Tetragonal BaPbTiNbO6 from first principles

This crystal was built from Pb2TiNbO6 (Pmmm; itself made from PbTiO3 by substitution) by replacing 50% of the Pb by Ba in an ordered pattern.

How was it computed?
Structure relaxed by r2SCAN in the program VASP. Also run on that structure: the hybrid HSE06 (VASP). Relaxed separately: the machine-learned potential MACE-MPA-0.

Computing times, on virtual CPUs of a shared Intel Xeon server
Method | k-points | One run
r2SCAN (VASP) | 6×6×6 | not given
r2SCAN (GPAW) | 6×6×6 | 23 min on 8 CPUs
rMS-RPBEl (VASP) | 6×6×6 | not given
HSE06 (VASP) | 6×6×6 | not given
MACE-MPA-0 | n/a | under 1 s on 1 CPU
PBEsol+DMFT (w2dynamics) | 6×6×6 | not given
One run is the wall time to compute the 20-atom cell from scratch, at fixed geometry with those k-points, plus any analysis of its bands, orbitals and charges, which differs between methods. HSE06 (VASP) takes its exact exchange from every second k-point along each axis. DMFT's k-points and times are for primitive cells, which can have fewer atoms, and one run covers its bands and all the iterations of its loop.

HSE06 tends to make a metal's bands too wide and its moments too large, so a GGA is often nearer to measurement. The density of states is a broadened average over interpolated bands, and can be 20% or more from the value at the Fermi level itself.

What does the calculation predict?
Property | Method and value
Formation energy (eV/atom) | r2SCAN gives −2.873, MACE-MPA-0 gives −2.675
Volume per atom (Å³) | r2SCAN gives 13.08, MACE-MPA-0 gives 13.60
Bulk modulus (GPa) | MACE-MPA-0 gives 159
Density of states within 0.4 eV of E_F (states/eV per atom) | r2SCAN gives 0.24, HSE06 gives 0.19

It has no band gap in r2SCAN, and the states at the Fermi level are mainly Ti d and Nb d. It has none in HSE06 either. Dynamical mean-field theory (PBEsol+DMFT in w2dynamics; U = 3.1 eV and J = 0.48 eV on Nb d; U = 4.6 eV and J = 0.57 eV on Ti d; a static U of 8 eV on O p) describes the paramagnet at 600 K. Such results depend on U and J, and some true Mott insulators stay metals. The paramagnet is a Fermi liquid. It has a mass enhancement of 1.2 and no large unscreened d moment.

What is known of its stability?
At 0 K, MACE-MPA-0 finds it unstable, with imaginary vibration at the zone centre (down to 44i cm⁻¹).

Where are the atoms?
The crystal is tetragonal (I4/mmm). Its primitive cell in extended XYZ format, in Å:
20
Lattice="-4.0283 4.0283 0 -4.0283 -4.0283 0 4.0283 0 8.0589" pbc="T T T"
O -4.028 -2.014 0
O -4.028 2.014 0
O -2.014 -2.014 6.054
O -2.014 2.014 6.054
O -6.042 0 0
O -2.014 0 0
O -4.028 -2.006 4.029
O -4.028 2.006 4.029
O -2.014 -2.014 2.005
O -2.014 2.014 2.005
O -6.034 0 4.029
O -2.023 0 4.029
Ti -2.014 -2.014 0
Ti -2.014 2.014 0
Nb -2.014 -2.014 4.029
Nb -2.014 2.014 4.029
Pb 0 0 6.263
Pb 0 0 1.796
Ba -4.028 0 6.092
Ba -4.028 0 1.967